Relaxed structures: SbS2

In SbS2, every Sb atom was replaced by P or Bi. Each began in the structure of SbS2, and the atoms and the lattice relaxed within its symmetry.

SbS2 (C2/m), relaxed in r2SCAN+rVV10 (VASP):
{"group": "C2/m", "cell": {"a": 12.094, "b": 3.885, "c": 6.797, "beta": 108.98}, "sites": [["S", "4i", 0.0135, 0.5, 0.6587], ["S", "4i", 0.155, 0, 0.0862], ["Sb", "4i", 0.1851, 0, 0.7464]]}

SbS2 (C2/m), relaxed in LDA (SIESTA):
{"group": "C2/m", "cell": {"a": 11.426, "b": 3.869, "c": 6.702, "beta": 106.93}, "sites": [["S", "4i", 0.0053, 0.5, 0.6593], ["S", "4i", 0.1475, 0, 0.0918], ["Sb", "4i", 0.1861, 0, 0.743]]}

PS2 (C2/m), unstable to distortion according to a learned potential, relaxed in LDA (SIESTA) (doubtful: it relaxed to a cell whose proportions differ from the given one's by over 8%):
{"group": "C2/m", "cell": {"a": 11.289, "b": 3.507, "c": 6.546, "beta": 112.93}, "sites": [["P", "4i", 0.1699, 0, 0.7723], ["S", "4i", 0.0043, 0.5, 0.6628], ["S", "4i", 0.1615, 0, 0.0923]]}

BiS2 (C2/m), relaxed in r2SCAN+rVV10 (VASP):
{"group": "C2/m", "cell": {"a": 11.742, "b": 4.077, "c": 7.202, "beta": 111.8}, "sites": [["Bi", "4i", 0.1685, 0, 0.7547], ["S", "4i", 0.0173, 0.5, 0.3671], ["S", "4i", 0.16, 0, 0.1077]]}

BiS2 (C2/m), relaxed in LDA (SIESTA) (doubtful: it relaxed to a cell whose proportions differ from the given one's by over 8%):
{"group": "C2/m", "cell": {"a": 11.092, "b": 4.049, "c": 7.077, "beta": 109.51}, "sites": [["Bi", "4i", 0.1681, 0, 0.7497], ["S", "4i", 0.0261, 0.5, 0.3677], ["S", "4i", 0.1533, 0, 0.1126]]}

BiS2 (C2/m), held on the lattice of SbS2, relaxed in HSE06+D3 (VASP):
{"group": "C2/m", "cell": {"a": 12.321, "b": 3.89, "c": 7.012, "beta": 111.7}, "sites": [["Bi", "4i", 0.1696, 0, 0.7509], ["S", "4i", 0.0092, 0.5, 0.3582], ["S", "4i", 0.1617, 0, 0.1089]]}

BiS2 (C2/m), held on the lattice of SbS2, relaxed in rev-vdW-DF2 (VASP):
{"group": "C2/m", "cell": {"a": 11.953, "b": 3.909, "c": 6.811, "beta": 108.74}, "sites": [["Bi", "4i", 0.1742, 0, 0.7425], ["S", "4i", 0.01, 0.5, 0.3509], ["S", "4i", 0.1554, 0, 0.1114]]}

BiS2 (C2/m), held on the lattice of SbS2, relaxed in r2SCAN+D3(BJ) (VASP):
{"group": "C2/m", "cell": {"a": 12.064, "b": 3.879, "c": 6.777, "beta": 108.86}, "sites": [["Bi", "4i", 0.1768, 0, 0.7422], ["S", "4i", 0.0034, 0.5, 0.3482], ["S", "4i", 0.1555, 0, 0.1057]]}

BiS2 (C2/m), held on the lattice of SbS2, relaxed in r2SCAN+rVV10 (VASP):
{"group": "C2/m", "cell": {"a": 12.09, "b": 3.885, "c": 6.799, "beta": 108.98}, "sites": [["Bi", "4i", 0.1758, 0, 0.7422], ["S", "4i", 0.0045, 0.5, 0.3491], ["S", "4i", 0.1561, 0, 0.1072]]}

BiS2 (C2/m), held on the lattice of SbS2, relaxed in LDA (SIESTA):
{"group": "C2/m", "cell": {"a": 11.422, "b": 3.87, "c": 6.705, "beta": 106.96}, "sites": [["Bi", "4i", 0.1779, 0, 0.7374], ["S", "4i", 0.012, 0.5, 0.3486], ["S", "4i", 0.1478, 0, 0.1086]]}
